Computed properties of PbMgS2 (P3m1)

This crystal was built from PbCdSe2 (P3m1; itself made from CdS by substitution) by replacing Se by S, then replacing Cd by Mg.

Structure relaxed by PBEsol in the program GPAW. Also run on that structure: the hybrid HSE06 (VASP) and mBJ (VASP). Relaxed separately: the machine-learned potential PET-OMat-S.

Computing times, on virtual CPUs of a shared server
Method | k-points | One run
PBEsol (GPAW) | 8×8×4 | 41 s on 2 CPUs
mBJ (VASP) | 8×8×4 | not given
HSE06 (VASP) | 5×5×2 | not given
PET-OMat-S | n/a | under 1 s on 1 CPU
One run is the wall time to compute the 4-atom cell from scratch, at fixed geometry with those k-points, plus any analysis of its bands, orbitals and charges, which differs between methods.

A machine-learned potential finds that this structure, once disturbed, distorts and gains at least 51 meV per atom. The HSE06 k-mesh misses a band edge, which was reached by a step of 0.25 eV along the PBEsol bands. Spin-orbit coupling is left out of the properties listed below, though the crystal holds Pb. The formation energy's elemental references include the S8 molecule.

The crystal is trigonal (P3m1). Its primitive cell in POSCAR format:
PbMgS2
1.0
4.0755 0 0
-2.0378 3.5295 0
0 0 7.6993
S Mg Pb
2 1 1
Direct
0 0 0.9134
0.6667 0.3333 0.329
0.6667 0.3333 0.0019
0 0 0.5097

Mg has 4 S at 2.45 to 2.52 Å; Pb has 4 S at 2.73 to 3.11 Å.

At 0 K, local-orbital LDA in the program SIESTA finds it unstable against strain.

Band gap (eV): PBEsol gives 1.06, HSE06 gives 1.81, mBJ gives 2.00
Formation energy (eV/atom): PBEsol gives −0.826, PET-OMat-S gives −0.853
Volume per atom (Å³): PBEsol gives 27.69, PET-OMat-S gives 28.89
Harmonic-mean electron mass (m_e): PBEsol gives 0.472, mBJ gives 0.635
Harmonic-mean hole mass (m_e): PBEsol gives 0.63, mBJ gives 0.75
Highest TO phonon at Γ (cm⁻¹): PET-OMat-S gives 308

In PBEsol the gap is indirect; the valence edge is mainly S p; the conduction edge is mainly Pb p and S p.